Relaxed structures: Cd2SSe

Biaxial strain was applied to Cd2SSe in the (001) plane. Positive strain is tensile. The atoms and the rest of the lattice relaxed, so that the only stress is the imposed one.

Cd2SSe (I41/amd), relaxed in LDA (VASP):
{"group": "I4_1/amd", "origin": 2, "cell": {"a": 5.474, "c": 10.924}, "sites": [["Cd", "8e", 0, 0.25, 0.1321], ["S", "4b", 0, 0.25, 0.375], ["Se", "4a", 0, 0.25, 0.875]]}

Cd2SSe (I41/amd), relaxed in TM (VASP):
{"group": "I4_1/amd", "origin": 2, "cell": {"a": 5.544, "c": 11.071}, "sites": [["Cd", "8e", 0, 0.25, 0.132], ["S", "4b", 0, 0.25, 0.375], ["Se", "4a", 0, 0.25, 0.875]]}

Cd2SSe (I41/amd), relaxed in HSE06 (our DFT code):
{"group": "I4_1/amd", "origin": 2, "cell": {"a": 5.576, "c": 11.131}, "sites": [["Cd", "8e", 0, 0.25, 0.1324], ["S", "4b", 0, 0.25, 0.375], ["Se", "4a", 0, 0.25, 0.875]]}

Cd2SSe (I41/amd), relaxed in HISS (our DFT code):
{"group": "I4_1/amd", "origin": 2, "cell": {"a": 5.555, "c": 11.092}, "sites": [["Cd", "8e", 0, 0.25, 0.1325], ["S", "4b", 0, 0.25, 0.375], ["Se", "4a", 0, 0.25, 0.875]]}

Cd2SSe (I41/amd), -1.5% biaxial strain in the (001) plane, relaxed in r2SCAN (our DFT code):
{"group": "I4_1/amd", "origin": 2, "cell": {"a": 5.492, "c": 11.269}, "sites": [["Cd", "8e", 0, 0.25, 0.1328], ["S", "4b", 0, 0.25, 0.375], ["Se", "4a", 0, 0.25, 0.875]]}

Cd2SSe (I41/amd), -1.5% biaxial strain in the (001) plane, relaxed in PBEsol (our DFT code):
{"group": "I4_1/amd", "origin": 2, "cell": {"a": 5.436, "c": 11.147}, "sites": [["Cd", "8e", 0, 0.25, 0.1328], ["S", "4b", 0, 0.25, 0.375], ["Se", "4a", 0, 0.25, 0.875]]}

Cd2SSe (I41/amd), -1.5% biaxial strain in the (001) plane, relaxed in HSE06 (our DFT code):
{"group": "I4_1/amd", "origin": 2, "cell": {"a": 5.493, "c": 11.271}, "sites": [["Cd", "8e", 0, 0.25, 0.133], ["S", "4b", 0, 0.25, 0.375], ["Se", "4a", 0, 0.25, 0.875]]}

Cd2SSe (I41/amd), -1.5% biaxial strain in the (001) plane, relaxed in HISS (our DFT code):
{"group": "I4_1/amd", "origin": 2, "cell": {"a": 5.472, "c": 11.239}, "sites": [["Cd", "8e", 0, 0.25, 0.1332], ["S", "4b", 0, 0.25, 0.375], ["Se", "4a", 0, 0.25, 0.875]]}

Cd2SSe (I41/amd), -1.5% biaxial strain in the (001) plane, relaxed in LDA (CP2K):
{"group": "I4_1/amd", "origin": 2, "cell": {"a": 5.411, "c": 11.095}, "sites": [["Cd", "8e", 0, 0.25, 0.1322], ["S", "4b", 0, 0.25, 0.375], ["Se", "4a", 0, 0.25, 0.875]]}

Cd2SSe (I41/amd), -0.75% biaxial strain in the (001) plane, relaxed in r2SCAN (our DFT code):
{"group": "I4_1/amd", "origin": 2, "cell": {"a": 5.534, "c": 11.198}, "sites": [["Cd", "8e", 0, 0.25, 0.1325], ["S", "4b", 0, 0.25, 0.375], ["Se", "4a", 0, 0.25, 0.875]]}

Cd2SSe (I41/amd), -0.75% biaxial strain in the (001) plane, relaxed in PBEsol (our DFT code):
{"group": "I4_1/amd", "origin": 2, "cell": {"a": 5.478, "c": 11.08}, "sites": [["Cd", "8e", 0, 0.25, 0.1325], ["S", "4b", 0, 0.25, 0.375], ["Se", "4a", 0, 0.25, 0.875]]}

Cd2SSe (I41/amd), -0.75% biaxial strain in the (001) plane, relaxed in HSE06 (our DFT code):
{"group": "I4_1/amd", "origin": 2, "cell": {"a": 5.535, "c": 11.2}, "sites": [["Cd", "8e", 0, 0.25, 0.1327], ["S", "4b", 0, 0.25, 0.375], ["Se", "4a", 0, 0.25, 0.875]]}

Cd2SSe (I41/amd), -0.75% biaxial strain in the (001) plane, relaxed in HISS (our DFT code):
{"group": "I4_1/amd", "origin": 2, "cell": {"a": 5.514, "c": 11.163}, "sites": [["Cd", "8e", 0, 0.25, 0.1327], ["S", "4b", 0, 0.25, 0.375], ["Se", "4a", 0, 0.25, 0.875]]}

Cd2SSe (I41/amd), -0.75% biaxial strain in the (001) plane, relaxed in LDA (CP2K):
{"group": "I4_1/amd", "origin": 2, "cell": {"a": 5.453, "c": 11.032}, "sites": [["Cd", "8e", 0, 0.25, 0.132], ["S", "4b", 0, 0.25, 0.375], ["Se", "4a", 0, 0.25, 0.875]]}

Cd2SSe (I41/amd), +0.75% biaxial strain in the (001) plane, relaxed in r2SCAN (our DFT code):
{"group": "I4_1/amd", "origin": 2, "cell": {"a": 5.618, "c": 11.067}, "sites": [["Cd", "8e", 0, 0.25, 0.132], ["S", "4b", 0, 0.25, 0.375], ["Se", "4a", 0, 0.25, 0.875]]}

Cd2SSe (I41/amd), +0.75% biaxial strain in the (001) plane, relaxed in PBEsol (our DFT code):
{"group": "I4_1/amd", "origin": 2, "cell": {"a": 5.561, "c": 10.954}, "sites": [["Cd", "8e", 0, 0.25, 0.1321], ["S", "4b", 0, 0.25, 0.375], ["Se", "4a", 0, 0.25, 0.875]]}

Cd2SSe (I41/amd), +0.75% biaxial strain in the (001) plane, relaxed in HSE06 (our DFT code):
{"group": "I4_1/amd", "origin": 2, "cell": {"a": 5.618, "c": 11.065}, "sites": [["Cd", "8e", 0, 0.25, 0.1322], ["S", "4b", 0, 0.25, 0.375], ["Se", "4a", 0, 0.25, 0.875]]}

Cd2SSe (I41/amd), +0.75% biaxial strain in the (001) plane, relaxed in HISS (our DFT code):
{"group": "I4_1/amd", "origin": 2, "cell": {"a": 5.597, "c": 11.024}, "sites": [["Cd", "8e", 0, 0.25, 0.1323], ["S", "4b", 0, 0.25, 0.375], ["Se", "4a", 0, 0.25, 0.875]]}

Cd2SSe (I41/amd), +0.75% biaxial strain in the (001) plane, relaxed in LDA (CP2K):
{"group": "I4_1/amd", "origin": 2, "cell": {"a": 5.535, "c": 10.916}, "sites": [["Cd", "8e", 0, 0.25, 0.1316], ["S", "4b", 0, 0.25, 0.375], ["Se", "4a", 0, 0.25, 0.875]]}

Cd2SSe (I41/amd), +1.5% biaxial strain in the (001) plane, relaxed in r2SCAN (our DFT code):
{"group": "I4_1/amd", "origin": 2, "cell": {"a": 5.659, "c": 11.005}, "sites": [["Cd", "8e", 0, 0.25, 0.1319], ["S", "4b", 0, 0.25, 0.375], ["Se", "4a", 0, 0.25, 0.875]]}

Cd2SSe (I41/amd), +1.5% biaxial strain in the (001) plane, relaxed in PBEsol (our DFT code):
{"group": "I4_1/amd", "origin": 2, "cell": {"a": 5.602, "c": 10.896}, "sites": [["Cd", "8e", 0, 0.25, 0.132], ["S", "4b", 0, 0.25, 0.375], ["Se", "4a", 0, 0.25, 0.875]]}

Cd2SSe (I41/amd), +1.5% biaxial strain in the (001) plane, relaxed in LDA (VASP):
{"group": "I4_1/amd", "origin": 2, "cell": {"a": 5.556, "c": 10.809}, "sites": [["Cd", "8e", 0, 0.25, 0.1318], ["S", "4b", 0, 0.25, 0.375], ["Se", "4a", 0, 0.25, 0.875]]}

Cd2SSe (I41/amd), +1.5% biaxial strain in the (001) plane, relaxed in TM (VASP):
{"group": "I4_1/amd", "origin": 2, "cell": {"a": 5.627, "c": 10.959}, "sites": [["Cd", "8e", 0, 0.25, 0.1317], ["S", "4b", 0, 0.25, 0.375], ["Se", "4a", 0, 0.25, 0.875]]}

Cd2SSe (I41/amd), +1.5% biaxial strain in the (001) plane, relaxed in HSE06 (our DFT code):
{"group": "I4_1/amd", "origin": 2, "cell": {"a": 5.66, "c": 11.002}, "sites": [["Cd", "8e", 0, 0.25, 0.1321], ["S", "4b", 0, 0.25, 0.375], ["Se", "4a", 0, 0.25, 0.875]]}

Cd2SSe (I41/amd), +1.5% biaxial strain in the (001) plane, relaxed in HISS (our DFT code):
{"group": "I4_1/amd", "origin": 2, "cell": {"a": 5.639, "c": 10.958}, "sites": [["Cd", "8e", 0, 0.25, 0.1322], ["S", "4b", 0, 0.25, 0.375], ["Se", "4a", 0, 0.25, 0.875]]}

Cd2SSe (I41/amd), +1.5% biaxial strain in the (001) plane, other dimensions held, relaxed in r2SCAN (our DFT code):
{"group": "I4_1/amd", "origin": 2, "cell": {"a": 5.659, "c": 11.131}, "sites": [["Cd", "8e", 0, 0.25, 0.1322], ["S", "4b", 0, 0.25, 0.375], ["Se", "4a", 0, 0.25, 0.875]]}

Cd2SSe (I41/amd), +1.5% biaxial strain in the (001) plane, other dimensions held, relaxed in PBEsol (our DFT code):
{"group": "I4_1/amd", "origin": 2, "cell": {"a": 5.602, "c": 11.016}, "sites": [["Cd", "8e", 0, 0.25, 0.1323], ["S", "4b", 0, 0.25, 0.375], ["Se", "4a", 0, 0.25, 0.875]]}

Cd2SSe (I41/amd), +1.5% biaxial strain in the (001) plane, other dimensions held, relaxed in HSE06 (our DFT code):
{"group": "I4_1/amd", "origin": 2, "cell": {"a": 5.66, "c": 11.131}, "sites": [["Cd", "8e", 0, 0.25, 0.1324], ["S", "4b", 0, 0.25, 0.375], ["Se", "4a", 0, 0.25, 0.875]]}

Cd2SSe (I41/amd), +1.5% biaxial strain in the (001) plane, other dimensions held, relaxed in HISS (our DFT code):
{"group": "I4_1/amd", "origin": 2, "cell": {"a": 5.639, "c": 11.092}, "sites": [["Cd", "8e", 0, 0.25, 0.1325], ["S", "4b", 0, 0.25, 0.375], ["Se", "4a", 0, 0.25, 0.875]]}

Cd2SSe (I41/amd), +1.5% biaxial strain in the (001) plane, other dimensions held, relaxed in LDA (CP2K):
{"group": "I4_1/amd", "origin": 2, "cell": {"a": 5.576, "c": 10.971}, "sites": [["Cd", "8e", 0, 0.25, 0.1317], ["S", "4b", 0, 0.25, 0.375], ["Se", "4a", 0, 0.25, 0.875]]}
